Relaxed structures: Zn2SSe

One point defect at a time was put into Zn2SSe: S vacancy (site 3 of 3); Zn vacancy (site 6 of 6). The perfect cell has 36 atoms. Its lattice was held, and the atoms relaxed.

Zn2SSe (P3m1), relaxed in PBE (GPAW):
{"group": "P3m1", "cell": {"a": 3.946, "c": 19.375}, "sites": [["S", "1a", 0, 0, 0.6255], ["S", "1b", "1/3", "2/3", 0.4653], ["S", "1b", "1/3", "2/3", 0.7853], ["Se", "1a", 0, 0, 0.1245], ["Se", "1c", "2/3", "1/3", 0.2978], ["Se", "1c", "2/3", "1/3", 0.9508], ["Zn", "1a", 0, 0, 0.5035], ["Zn", "1a", 0, 0, 0.9968], ["Zn", "1b", "1/3", "2/3", 0.3438], ["Zn", "1b", "1/3", "2/3", 0.6634], ["Zn", "1c", "2/3", "1/3", 0.1704], ["Zn", "1c", "2/3", "1/3", 0.8229]]}

A neutral S vacancy (site 3 of 3) in Zn2SSe (P3m1), 36-atom cell, relaxed in PBE (GPAW):
35
Lattice="0 6.8353 0 -5.9196 -3.4177 0 0 0 19.3752" pbc="T T T"
Se -3.978 0.023 2.401
Se -0.036 0.021 2.404
Se -2.009 3.433 2.401
Zn -2.014 -1.124 3.322
Zn -3.991 2.304 3.314
Zn -0.033 2.306 3.322
Se -2.095 -1.103 5.798
Se -4.049 2.338 5.781
Se -0.093 2.366 5.798
Zn -4.087 -2.239 6.741
Zn -2.064 1.192 6.657
Zn -0.104 4.659 6.741
S -2.134 1.232 8.994
S -4.156 -2.239 9.107
S -0.139 4.719 9.107
Zn -4.099 0.064 9.685
Zn -2.105 3.517 9.685
Zn -0.271 0.156 10.199
S -3.882 0.033 12.065
S -1.97 3.345 12.065
Zn -1.405 0.811 12.42
Zn -5.906 0.658 12.945
Zn -3.523 4.786 12.945
S -1.814 1.047 14.99
S -5.83 1.089 15.203
S -3.858 4.504 15.203
Zn -3.758 2.17 15.823
Zn -5.88 -1.227 15.933
Zn -1.878 5.705 15.933
Se -3.9 2.252 18.335
Se -5.887 -1.162 18.401
Se -1.937 5.679 18.401
Zn -3.916 -0.002 19.298
Zn -5.873 3.391 19.296
Zn -1.957 3.392 19.298

A neutral Zn vacancy (site 6 of 6) in Zn2SSe (P3m1), 36-atom cell, spin-polarized, relaxed in PBE (GPAW):
{"group": "P31m", "cell": {"a": 6.835, "c": 19.375}, "sites": [["S", "1a", 0, 0, 0.6263], ["S", "2b", "1/3", "2/3", 0.6261], ["S", "3c", 0, 0.6664, 0.7866], ["S", "3c", 0, 0.6667, 0.4651], ["Se", "1a", 0, 0, 0.1164], ["Se", "2b", "1/3", "2/3", 0.123], ["Se", "3c", 0, 0.3113, 0.9535], ["Se", "3c", 0, 0.3334, 0.2965], ["Zn", "1a", 0, 0, 0.5043], ["Zn", "2b", "1/3", "2/3", 0.5042], ["Zn", "2b", "1/3", "2/3", 0.9924], ["Zn", "3c", 0, 0.3226, 0.1679], ["Zn", "3c", 0, 0.3338, 0.8266], ["Zn", "3c", 0, 0.6664, 0.6652], ["Zn", "3c", 0, 0.6671, 0.3436]]}
